Relaxed structures: Ca2ZrPbO6

In Ca2ZrPbO6, one O atom in 24 (site 1 of 2) was replaced by S or Se. All runs used one cell of 40 atoms, in which the atoms and the lattice relaxed.

Ca2ZrPbO6 (R3), relaxed in HSE06:
{"group": "R3", "cell": {"a": 5.685, "c": 14.529}, "sites": [["Ca", "3a", 0, 0, 0.498], ["Ca", "3a", 0, 0, 0.9982], ["O", "9b", 0.0689, 0.7249, 0.7879], ["O", "9b", 0.0724, 0.3579, 0.29], ["Pb", "3a", 0, 0, 0.2201], ["Zr", "3a", 0, 0, 0.7202]]}

Ca2ZrPbO6 (R3), relaxed in r2SCAN+rVV10:
{"group": "R3", "cell": {"a": 5.693, "c": 14.467}, "sites": [["Ca", "3a", 0, 0, 0.0022], ["Ca", "3a", 0, 0, 0.5026], ["O", "9b", 0.0115, 0.6113, 0.5455], ["O", "9b", 0.0267, 0.4044, 0.0433], ["Pb", "3a", 0, 0, 0.7793], ["Zr", "3a", 0, 0, 0.2792]]}

S substituting for O (site 1 of 2) in Ca2ZrPbO6 (R3), 1 in 24, relaxed in r2SCAN:
40
Lattice="-5.6994 -3.2878 4.8153 -5.8728 3.3256 -4.9925 -0.0542 -6.5988 -4.8942" pbc="T T T"
Ca -8.801 -4.876 -7.344
O -5.275 -4.963 -6.758
O -7.659 -2.921 -6.824
O -4.706 -1.88 -6.739
Zr -5.904 -3.265 -5.822
Ca -11.543 -6.47 -5.074
Ca -8.763 -1.65 -5.033
Ca -5.847 -6.536 -4.908
Ca -3.026 -1.632 -4.885
O -6.981 -4.594 -4.463
O -10.018 -3.532 -4.461
O -9.368 -6.716 -4.369
O -4.235 -3.615 -4.39
O -6.547 -1.756 -4.43
O -3.997 0.412 -4.362
O -3.534 -6.715 -4.271
O -1.071 -4.546 -4.263
O -6.998 1.578 -4.278
Pb -8.798 -4.937 -3.378
Pb -5.9 0.047 -3.373
Pb -2.919 -4.911 -3.266
Ca -6.024 -3.633 -2.64
Ca -11.555 -3.226 -2.626
Ca -2.958 1.621 -2.48
S -4.702 -1.539 -1.95
O -5.196 -8.25 -1.858
O -7.536 -6.179 -1.919
O -8.182 -3.33 -1.941
O -10.467 -1.252 -1.933
O -7.559 -0.183 -1.862
O -4.58 -5.233 -1.832
O -2.176 -3.355 -1.719
O -1.633 -0.241 -1.736
Zr -5.817 -6.569 -0.867
Zr -8.691 -1.611 -0.943
Zr -2.628 -1.655 -0.656
O -6.394 -5.016 0.536
O -7.031 -1.852 0.552
O -3.753 -2.941 0.699
Pb -5.71 -3.239 1.547

S substituting for O (site 1 of 2) in Ca2ZrPbO6 (R3), 1 in 24, relaxed in r2SCAN+rVV10:
40
Lattice="-5.6887 -3.2837 4.7882 -5.8639 3.3216 -4.9668 -0.0551 -6.5862 -4.8648" pbc="T T T"
Ca -8.788 -4.864 -7.288
O -7.648 -2.912 -6.792
O -5.269 -4.959 -6.728
O -4.697 -1.872 -6.699
Zr -5.895 -3.259 -5.791
Ca -11.525 -6.456 -5.036
Ca -8.749 -1.647 -4.993
Ca -5.834 -6.525 -4.872
Ca -3.025 -1.627 -4.842
O -6.972 -4.585 -4.447
O -4.228 -3.61 -4.37
O -10.003 -3.528 -4.444
O -6.535 -1.747 -4.408
O -9.353 -6.704 -4.346
O -3.996 0.413 -4.341
O -6.985 1.581 -4.252
O -3.53 -6.703 -4.249
O -1.071 -4.536 -4.241
Pb -8.783 -4.928 -3.362
Pb -5.892 0.05 -3.358
Pb -2.914 -4.901 -3.247
Ca -6.018 -3.636 -2.615
Ca -11.533 -3.221 -2.6
Ca -2.953 1.619 -2.455
S -4.69 -1.54 -1.951
O -5.191 -8.236 -1.851
O -7.527 -6.168 -1.914
O -8.172 -3.322 -1.937
O -10.453 -1.248 -1.928
O -7.54 -0.177 -1.853
O -4.565 -5.22 -1.818
O -2.173 -3.354 -1.712
O -1.63 -0.235 -1.729
Zr -5.808 -6.556 -0.864
Zr -8.676 -1.608 -0.94
Zr -2.623 -1.65 -0.653
O -6.387 -5.006 0.531
O -7.019 -1.85 0.542
O -3.743 -2.934 0.695
Pb -5.699 -3.234 1.535

Se substituting for O (site 1 of 2) in Ca2ZrPbO6 (R3), 1 in 24, relaxed in HSE06:
40
Lattice="-5.6819 -3.2809 4.8019 -5.8958 3.3215 -5.0252 -0.0721 -6.5861 -4.9028" pbc="T T T"
Ca -8.837 -4.858 -7.369
O -7.679 -2.897 -6.889
O -5.315 -4.948 -6.791
O -4.724 -1.888 -6.781
Zr -5.943 -3.249 -5.856
Ca -11.553 -6.44 -5.12
Ca -5.873 -6.513 -4.945
Ca -3.055 -1.629 -4.907
O -7.042 -4.583 -4.523
O -10.049 -3.535 -4.507
O -6.566 -1.726 -4.509
O -9.381 -6.691 -4.409
O -4.26 -3.652 -4.429
O -4.014 0.432 -4.395
O -3.524 -6.693 -4.287
O -1.108 -4.517 -4.272
O -6.991 1.572 -4.3
Pb -8.839 -4.922 -3.427
Pb -5.923 0.051 -3.406
Pb -2.934 -4.892 -3.277
Ca -6.101 -3.758 -2.666
Ca -11.573 -3.208 -2.667
Ca -2.974 1.621 -2.504
O -7.497 -6.104 -1.966
O -8.229 -3.317 -1.997
Se -4.705 -1.628 -2.016
O -10.474 -1.23 -1.97
O -5.215 -8.232 -1.87
O -4.562 -5.249 -1.852
O -7.583 -0.177 -1.894
O -2.176 -3.337 -1.704
O -1.616 -0.237 -1.729
Zr -8.707 -1.604 -0.988
Zr -5.818 -6.556 -0.875
Zr -2.582 -1.636 -0.625
Ca -2.89 -4.958 -0.053
O -6.371 -4.983 0.514
O -7.024 -1.855 0.54
O -3.753 -2.921 0.703
Pb -5.7 -3.219 1.533

Se substituting for O (site 1 of 2) in Ca2ZrPbO6 (R3), 1 in 24, relaxed in PBEsol:
40
Lattice="-5.6868 -3.2832 4.8039 -5.8842 3.3069 -5.0191 -0.0782 -6.5846 -4.9077" pbc="T T T"
Ca -8.828 -4.871 -7.374
O -7.684 -2.925 -6.873
O -5.288 -4.97 -6.775
O -4.74 -1.87 -6.761
Zr -5.936 -3.264 -5.856
Ca -11.551 -6.452 -5.136
Ca -5.875 -6.523 -4.965
Ca -3.056 -1.635 -4.922
O -7.03 -4.608 -4.543
O -10.049 -3.515 -4.511
O -6.582 -1.778 -4.484
O -9.412 -6.733 -4.4
O -4.269 -3.629 -4.443
O -3.975 0.407 -4.371
O -3.561 -6.713 -4.295
O -1.075 -4.524 -4.271
O -6.981 1.599 -4.275
Pb -8.847 -4.939 -3.435
Pb -5.91 0.034 -3.398
Pb -2.936 -4.894 -3.287
Ca -6.114 -3.768 -2.689
Ca -11.567 -3.217 -2.678
Ca -2.969 1.613 -2.508
O -7.517 -6.13 -1.962
O -8.215 -3.332 -1.982
Se -4.705 -1.674 -1.993
O -10.477 -1.262 -1.955
O -5.199 -8.23 -1.868
O -7.579 -0.174 -1.865
O -4.581 -5.223 -1.839
O -2.157 -3.336 -1.7
O -1.627 -0.213 -1.722
Zr -8.698 -1.621 -0.979
Zr -5.824 -6.553 -0.883
Zr -2.573 -1.63 -0.626
Ca -2.891 -4.956 -0.071
O -6.408 -5.005 0.514
O -7.033 -1.829 0.536
O -3.717 -2.928 0.704
Pb -5.699 -3.222 1.521

Se substituting for O (site 1 of 2) in Ca2ZrPbO6 (R3), 1 in 24, relaxed in r2SCAN:
40
Lattice="-5.7003 -3.2908 4.8094 -5.9122 3.3269 -5.0329 -0.0748 -6.6062 -4.9136" pbc="T T T"
Ca -8.861 -4.876 -7.383
O -7.706 -2.919 -6.896
O -5.319 -4.975 -6.801
O -4.75 -1.881 -6.785
Zr -5.96 -3.267 -5.873
Ca -11.591 -6.462 -5.139
Ca -5.895 -6.534 -4.959
Ca -3.067 -1.638 -4.925
O -7.064 -4.607 -4.548
O -4.275 -3.66 -4.454
O -10.079 -3.534 -4.523
O -6.598 -1.756 -4.504
O -9.429 -6.728 -4.413
O -4.014 0.418 -4.391
O -3.558 -6.722 -4.296
O -1.096 -4.535 -4.281
O -7.013 1.598 -4.296
Pb -8.871 -4.943 -3.44
Pb -5.94 0.047 -3.411
Pb -2.943 -4.91 -3.288
Ca -6.125 -3.771 -2.686
Ca -11.606 -3.219 -2.68
Ca -2.982 1.625 -2.507
O -7.528 -6.137 -1.975
O -8.247 -3.329 -1.999
Se -4.72 -1.65 -2.006
O -10.511 -1.25 -1.969
O -5.22 -8.252 -1.877
O -7.604 -0.174 -1.886
O -4.586 -5.246 -1.848
O -2.168 -3.348 -1.706
O -1.629 -0.224 -1.728
Zr -8.732 -1.614 -0.986
Zr -5.837 -6.574 -0.884
Zr -2.588 -1.639 -0.628
Ca -2.898 -4.972 -0.06
O -6.412 -5.006 0.513
O -7.052 -1.845 0.54
O -3.741 -2.938 0.712
Pb -5.717 -3.227 1.528

Se substituting for O (site 1 of 2) in Ca2ZrPbO6 (R3), 1 in 24, relaxed in r2SCAN+rVV10:
40
Lattice="-5.6898 -3.2861 4.7809 -5.9034 3.3234 -5.0049 -0.0748 -6.5922 -4.8815" pbc="T T T"
Ca -8.847 -4.86 -7.324
O -7.692 -2.909 -6.86
O -5.31 -4.965 -6.764
O -4.739 -1.871 -6.741
Zr -5.95 -3.257 -5.838
Ca -11.573 -6.447 -5.098
Ca -8.796 -1.641 -5.049
Ca -5.881 -6.522 -4.918
Ca -3.065 -1.632 -4.882
O -7.056 -4.596 -4.53
O -10.065 -3.527 -4.503
O -6.587 -1.742 -4.479
O -9.413 -6.717 -4.389
O -4.266 -3.654 -4.432
O -4.011 0.419 -4.368
O -3.556 -6.709 -4.27
O -1.094 -4.526 -4.256
O -7.001 1.604 -4.267
Pb -8.856 -4.932 -3.424
Pb -5.929 0.053 -3.392
Pb -2.937 -4.898 -3.264
Ca -6.117 -3.774 -2.659
Ca -11.583 -3.213 -2.651
Ca -2.975 1.624 -2.478
O -7.518 -6.123 -1.973
O -8.235 -3.322 -1.995
Se -4.714 -1.655 -2
O -10.495 -1.245 -1.964
O -5.213 -8.238 -1.87
O -7.589 -0.167 -1.875
O -4.572 -5.233 -1.832
O -2.165 -3.348 -1.701
O -1.626 -0.217 -1.721
Zr -8.715 -1.611 -0.982
Zr -5.828 -6.561 -0.88
Zr -2.585 -1.634 -0.626
O -6.407 -4.995 0.508
O -7.043 -1.841 0.529
O -3.729 -2.931 0.712
Pb -5.706 -3.222 1.515
